Relaxed structures: Hf2Si3C5

In Hf2Si3C5, one Hf atom in 6 (site 1 of 2) was replaced by V or Ta. All runs used one cell of 30 atoms, in which the atoms and the lattice relaxed.

Hf2Si3C5 (Cm), relaxed in r2SCAN (VASP):
{"group": "Cm", "cell": {"a": 5.658, "b": 3.267, "c": 13.686, "beta": 97.91}, "sites": [["C", "2a", 0.1001, 0.5, 0.8005], ["C", "2a", 0.1295, 0, 0.3887], ["C", "2a", 0.3729, 0.5, 0.6185], ["C", "2a", 0.4036, 0, 0.2106], ["C", "2a", 0.4946, 0.5, 0.9841], ["Hf", "2a", 0.0495, 0, 0.1482], ["Hf", "2a", 0.1844, 0, 0.553], ["Si", "2a", 0.1473, 0.5, 0.9421], ["Si", "2a", 0.4191, 0.5, 0.7574], ["Si", "2a", 0.4489, 0, 0.3469]]}

Hf2Si3C5 (started in Cm), relaxed in PBE (VASP) (doubtful: it relaxed to a cell whose proportions differ from the given one's by over 8%):
{"group": "R3m", "cell": {"a": 3.28, "c": 40.927}, "sites": [["C", "3a", 0, 0, 0.0055], ["C", "3a", 0, 0, 0.127], ["C", "3a", 0, 0, 0.3999], ["C", "3a", 0, 0, 0.5964], ["C", "3a", 0, 0, 0.8705], ["Hf", "3a", 0, 0, 0.8157], ["Hf", "3a", 0, 0, 0.9508], ["Si", "3a", 0, 0, 0.0808], ["Si", "3a", 0, 0, 0.3527], ["Si", "3a", 0, 0, 0.551]]}

V substituting for Hf (site 1 of 2) in Hf2Si3C5 (Cm), 1 in 6, spin-polarized, relaxed in r2SCAN (VASP):
30
Lattice="4.8514 -2.801 -0.0007 -4.8515 -2.8011 0.0003 1.6185 -0.9345 -13.4913" pbc="T T T"
C -3.233 -3.734 -13.27
C 3.234 -3.737 -13.271
C -0.002 -3.733 -13.236
Si 1.615 -4.667 -12.694
Si 0.003 -1.863 -12.693
Si 3.232 -1.872 -12.694
C 1.612 -4.666 -10.767
C 0.008 -1.86 -10.766
C 3.232 -1.878 -10.767
Si 3.235 -3.751 -10.187
Si -3.22 -3.727 -10.186
Si -0.014 -3.727 -10.192
C 3.235 -3.859 -8.292
C -3.126 -3.673 -8.292
C -0.107 -3.673 -8.296
V -1.616 -2.802 -7.534
Hf 0 -5.601 -7.431
Hf 1.617 -2.802 -7.431
C -1.615 -2.802 -5.379
C 4.853 -2.802 -5.25
C 1.619 -2.802 -5.25
Si 1.637 -4.68 -4.735
Si -1.615 -4.649 -4.734
Si -0.016 -1.879 -4.734
C 1.639 -4.681 -2.878
C -1.616 -4.646 -2.877
C -0.018 -1.88 -2.877
Hf -1.616 -2.802 -1.969
Hf 1.619 -2.802 -2.025
Hf 4.853 -2.802 -2.025

V substituting for Hf (site 1 of 2) in Hf2Si3C5 (Cm), 1 in 6, spin-polarized, relaxed in PBE (VASP) (doubtful: it relaxed to a cell whose proportions differ from the given one's by over 8%):
30
Lattice="4.8708 -2.8122 -0.0014 -4.8709 -2.8123 0.0007 1.6265 -0.9391 -13.5656" pbc="T T T"
C 3.247 -3.752 -13.336
C -3.245 -3.749 -13.335
C -0.002 -3.749 -13.301
Si 1.622 -4.686 -12.762
Si 0.004 -1.871 -12.761
Si 3.246 -1.881 -12.762
C 1.619 -4.684 -10.823
C 0.01 -1.867 -10.822
C 3.245 -1.887 -10.823
Si 3.248 -3.767 -10.244
Si -3.231 -3.742 -10.243
Si -0.013 -3.742 -10.25
C 3.249 -3.886 -8.338
C -3.129 -3.683 -8.337
C -0.115 -3.683 -8.342
V -1.62 -2.814 -7.562
Hf 1.625 -2.813 -7.478
Hf 4.872 -2.813 -7.479
C -1.621 -2.814 -5.415
C 1.626 -2.814 -5.283
C 4.873 -2.813 -5.284
Si -1.621 -4.669 -4.769
Si 1.643 -4.698 -4.77
Si -0.014 -1.886 -4.769
C -1.621 -4.665 -2.898
C 1.646 -4.7 -2.899
C -0.017 -1.888 -2.898
Hf -1.621 -2.814 -1.975
Hf 1.626 -2.814 -2.029
Hf 4.874 -2.813 -2.03

Ta substituting for Hf (site 1 of 2) in Hf2Si3C5 (Cm), 1 in 6, spin-polarized, relaxed in r2SCAN (VASP) (doubtful):
30
Lattice="4.8783 -2.8165 -0.0111 -4.8789 -2.8175 0.0056 1.6494 -0.9523 -13.5608" pbc="T T T"
C -3.231 -3.768 -13.337
C 0.019 -3.767 -13.32
C 3.273 -3.769 -13.348
Si 1.647 -4.707 -12.777
Si 0.024 -1.888 -12.77
Si 3.273 -1.893 -12.775
C 1.65 -4.709 -10.852
C 0.029 -1.888 -10.842
C 3.276 -1.898 -10.848
Si -3.221 -3.766 -10.265
Si 0.025 -3.771 -10.273
Si 3.276 -3.778 -10.276
C -0.01 -3.75 -8.381
C 3.278 -3.845 -8.382
C -3.163 -3.734 -8.371
Ta -1.579 -2.844 -7.511
Hf 1.659 -2.819 -7.479
Hf 4.897 -2.844 -7.485
C -0.013 -5.624 -5.263
C -1.641 -2.808 -5.328
C 1.61 -2.811 -5.263
Si 1.614 -4.688 -4.723
Si -0.011 -1.871 -4.731
Si 3.241 -1.872 -4.736
C -1.63 -4.679 -2.869
C 1.636 -4.701 -2.873
C -0.016 -1.883 -2.869
Hf -1.626 -2.817 -1.988
Hf 1.624 -2.814 -2.029
Hf 4.875 -2.816 -2.034

Ta substituting for Hf (site 1 of 2) in Hf2Si3C5 (Cm), 1 in 6, spin-polarized, relaxed in PBE (VASP) (doubtful: it relaxed to a cell whose proportions differ from the given one's by over 8%):
30
Lattice="4.8969 -2.8272 -0.0108 -4.8983 -2.8296 0.0054 1.6547 -0.9554 -13.6422" pbc="T T T"
C -3.248 -3.781 -13.408
C 0.015 -3.781 -13.393
C 3.281 -3.781 -13.419
Si 1.649 -4.724 -12.851
Si 3.282 -1.898 -12.851
Si 0.02 -1.894 -12.846
C 1.652 -4.725 -10.912
C 0.025 -1.894 -10.907
C 3.285 -1.903 -10.912
Si -3.238 -3.783 -10.331
Si 0.018 -3.782 -10.339
Si 3.287 -3.789 -10.342
C 3.292 -3.852 -8.435
C -3.182 -3.755 -8.424
C -0.028 -3.756 -8.431
Ta -1.608 -2.843 -7.557
Hf 1.656 -2.841 -7.525
Hf 4.92 -2.841 -7.531
C -1.637 -2.826 -5.364
C 1.627 -2.825 -5.298
C 4.892 -2.824 -5.303
Si -1.636 -4.712 -4.76
Si 1.63 -4.713 -4.766
Si -0.003 -1.885 -4.76
C -1.633 -4.701 -2.889
C 1.644 -4.721 -2.895
C -0.012 -1.893 -2.889
Hf -1.631 -2.83 -1.995
Hf 1.634 -2.829 -2.032
Hf 4.899 -2.828 -2.037
